Crystal record: C5H8BrIN2OSe (P-1)

C5H8BrIN2OSe was derived from C5H8BrIN2OS (P-1) by replacing S by Se.

How was it computed?
The geometry is from r2SCAN+D3(BJ) (our DFT code, 500 eV cutoff) under symmetry constraints. Values from the hybrid HSE06+D3(BJ) (our DFT code) follow a separate relaxation.

Computing times, on virtual CPUs of a shared Intel Xeon server
Method | k-points | One run
r2SCAN+D3(BJ) (our DFT code) | 3×3×3 | 3.3 min on 2 CPUs
r2SCAN (VASP) | 3×3×3 | not given
HSE06+D3(BJ) (our DFT code) | 2×2×2 | 3.8 min on 2 CPUs
One run is the wall time to compute the 38-atom cell from scratch, at fixed geometry with those k-points, plus any analysis of its bands, orbitals and charges, which differs between methods. Semilocal runs correct the energies, forces and stresses of HSE06+D3(BJ) (our DFT code) for a coarse k-mesh, and a single run's time leaves them out.

Spin-orbit coupling is left out of the properties listed below, though the crystal holds I. The formation energy's elemental references include the Br2 molecule, diamond-cubic C and the I2 molecule. HSE06+D3(BJ) (our DFT code): In tests on layered crystals, this functional made a layer's own lattice about 1% too small, and put the layers about 3% too close. The HSE06+D3(BJ) k-mesh is coarse, which can put its gap about 0.05 eV off.

Where are the atoms?
The crystal is triclinic, P-1 (No. 2), with a = 7.849 Å, b = 8.715 Å, c = 9.290 Å, α = 62.6°, β = 68.5°, γ = 66.6°. Its sites are H 2i (0.617, 0.074, 0.194), 2i (0.030, 0.652, 0.422), 2i (0.305, 0.261, 0.899), 2i (0.456, 0.870, 0.144), 2i (0.520, 0.637, 0.259), 2i (0.533, 0.165, 0.439), 2i (0.620, 0.300, 0.476), 2i (0.678, 0.064, 0.587); C 2i (0.143, 0.100, 0.715), 2i (0.230, 0.358, 0.594), 2i (0.391, 0.208, 0.672), 2i (0.431, 0.243, 0.801), 2i (0.567, 0.182, 0.534); N 2i (0.309, 0.055, 0.749), 2i (0.092, 0.280, 0.624); O 2i (0.224, 0.516, 0.516); Se 2i (0.010, 0.041, 0.235); Br 2i (0.287, 0.304, 0.210); I 2i (0.842, 0.353, 0.026).

What does the calculation predict?
Property | Method and value
Band gap (eV) | r2SCAN+D3(BJ) gives 2.59, HSE06+D3(BJ) gives 3.41
Formation energy (eV/atom) | r2SCAN+D3(BJ) gives −0.307, HSE06+D3(BJ) gives −0.300
Volume per atom (Å³) | r2SCAN+D3(BJ) gives 13.27, HSE06+D3(BJ) gives 13.14
Bulk modulus (GPa) | r2SCAN+D3(BJ) gives 12, HSE06+D3(BJ) gives 13

In r2SCAN+D3(BJ) the gap is nearly direct; the valence edge is mainly I p, Br p and Se p; the conduction edge is mainly I p and Se p.

What is known of its stability?
At 0 K, rVV10 in our DFT code finds no imaginary vibration at the zone centre.